In4S3Se3 (Pm)

The starting structure is that of Sb2Se3 (Pnma), with Sb replaced by In and half of the Se replaced by S in one ordered arrangement.

How was it computed?
Our DFT code relaxed the cell in r2SCAN+D3(BJ), with our DFT code's soft PAW datasets, plane waves to 500 eV, Gaussian smearing of 0.02 eV. That geometry also served for the hybrid HSE06+D3(BJ) (our DFT code). A copy was also relaxed with rVV10 (our DFT code).

Computing times, on virtual CPUs of a shared AMD EPYC server
Method | k-points | One run
r2SCAN+D3(BJ) (our DFT code) | 2×6×2 | 1.7 min on 2 CPUs
r2SCAN+D3(BJ) (VASP) | 2×6×2 | not given
rVV10 (our DFT code) | 2×6×2 | 49 s on 2 CPUs
r2SCAN+D3(BJ)-ATM+SOC (our DFT code) | 2×6×2 | 1.8 min on 8 CPUs
sX-LDA (VASP) | 1×3×1 | not given
HSE06+D3(BJ) (our DFT code) | 2×5×2 | 1.8 min on 4 CPUs
One run is the wall time to compute the 20-atom cell from scratch, at fixed geometry with those k-points, plus any analysis of its bands, orbitals and charges, which differs between methods. Semilocal runs correct the energies, forces and stresses of HSE06+D3(BJ) (our DFT code) for a coarse k-mesh, and a single run's time leaves them out.

The formation energy's elemental references include the S8 molecule. The HSE06+D3(BJ) k-mesh is coarse, which can put its gap about 0.1 eV off.

Where are the atoms?
The crystal is monoclinic (Pm). Its primitive cell in POSCAR format:
In4S3Se3
1.0
-9.6923 0 -0.6147
0 -3.8724 0
0.6442 0 13.6275
S Se In
6 6 8
Direct
0.0281 0.5 0.1315
0.7316 0 0.4212
0.6857 0.5 0.1922
0.0482 0 0.857
0.1732 0 0.6345
0.3711 0 0.0512
0.7444 0 0.9593
0.4532 0.5 0.551
0.3734 0 0.2988
0.7996 0.5 0.688
0.0478 0.5 0.4046
0.4589 0.5 0.8243
0.8532 0 0.1495
0.9488 0.5 0.9496
0.5558 0.5 0.3659
0.6494 0 0.5871
0.5302 0.5 0.0282
0.3009 0 0.8652
0.2333 0 0.4496
0.0131 0.5 0.5914

What does the calculation predict?
Property | r2SCAN+D3(BJ) | HSE06+D3(BJ) | rVV10
Band gap (eV) | 0.85 | 1.19 | 0.31
Formation energy (eV/atom) | −0.707 | n/a | −0.520
Volume per atom (Å³) | 25.50 | n/a | 26.60
Harmonic-mean electron mass (m_e) | 0.170 | 0.169 | 0.143

In r2SCAN+D3(BJ) the gap is indirect; the valence edge is mainly Se p.

What is known of its stability?
At 0 K, rVV10 finds a vibration that is very soft or unstable.